Computed properties of ScGeSb (P4/nmm)

ScGeSb was derived from HfGeSb (P4/nmm) by replacing Hf by Sc.

How was it computed?
We optimised the atoms and lattice with plane-wave r2SCAN in our DFT code, keeping the symmetry. For comparison we relaxed it with the hybrid HSE06 (our DFT code).

Computing times, on virtual CPUs of a shared AMD EPYC server
Method | k-points | One run
r2SCAN (our DFT code) | 10×10×5 | 54 s on 1 CPU
TM (VASP) | 10×10×5 | not given
r2SCAN+rVV10 (VASP) | 10×10×5 | not given
HISS (our DFT code) | 8×8×4 | 71 s on 4 CPUs
HSE06 (our DFT code) | 8×8×4 | 70 s on 4 CPUs
One run is the wall time to compute the 6-atom cell from scratch, at fixed geometry with those k-points, plus any analysis of its bands, orbitals and charges, which differs between methods.

The plasma energy is the unscreened one, from the bands' slopes on the Fermi surface, which was sampled on a fine grid of its own, and not on the k-mesh. It is not the plasmon's energy, which is shifted by transitions between bands. Among metals that have been measured, Drude fits to optical data mostly come within 10% of such values for simple and noble metals. They are up to about 40% lower for transition metals and their compounds, and lower still for strongly correlated ones. The mean over directions is a root mean square, and can be far from the value in any one direction: here the values in the basal plane and along c differ by a factor of up to 2.0. The resistivity is only the part that phonons cause in a perfect, ordered crystal, by the Boltzmann equation with harmonic phonons and no thermal expansion. In tests, half of 74 compounds measured 1.1 to 2 times r2SCAN's value, or 1.2 to 2.1 times PBEsol's, in part from their defects. A quarter measured more, carbides often several times as much, and a few about a third less than was computed. The mean over directions is the inverse of the mean conductivity, and is near a polycrystal's value. HSE06 tends to make a metal's bands too wide and its moments too large, so a GGA is often nearer to measurement.

Where are the atoms?
The crystal is tetragonal (P4/nmm). Its primitive cell in extended XYZ format, in Å:
6
Lattice="3.7996 0 0 0 3.7996 0 0 0 8.9105" pbc="T T T"
Ge 0 0 0
Ge 1.9 1.9 0
Sb 1.9 0 5.369
Sb 0 1.9 3.542
Sc 1.9 0 2.191
Sc 0 1.9 6.719

What does the calculation predict?
Property | Method and value
Formation energy (eV/atom) | r2SCAN gives −0.547, HSE06 gives −0.548
Volume per atom (Å³) | r2SCAN gives 21.44, HSE06 gives 21.24
Resistivity from phonons at 300 K (mean over directions), in μΩ cm | r2SCAN gives 33.1
Drude plasma energy (mean over directions), in eV | r2SCAN gives 5.48

It has no band gap in r2SCAN. It has none in HISS or HSE06 either.

What is known of its stability?
At 0 K, r2SCAN finds no imaginary vibration in a supercell of 192 atoms.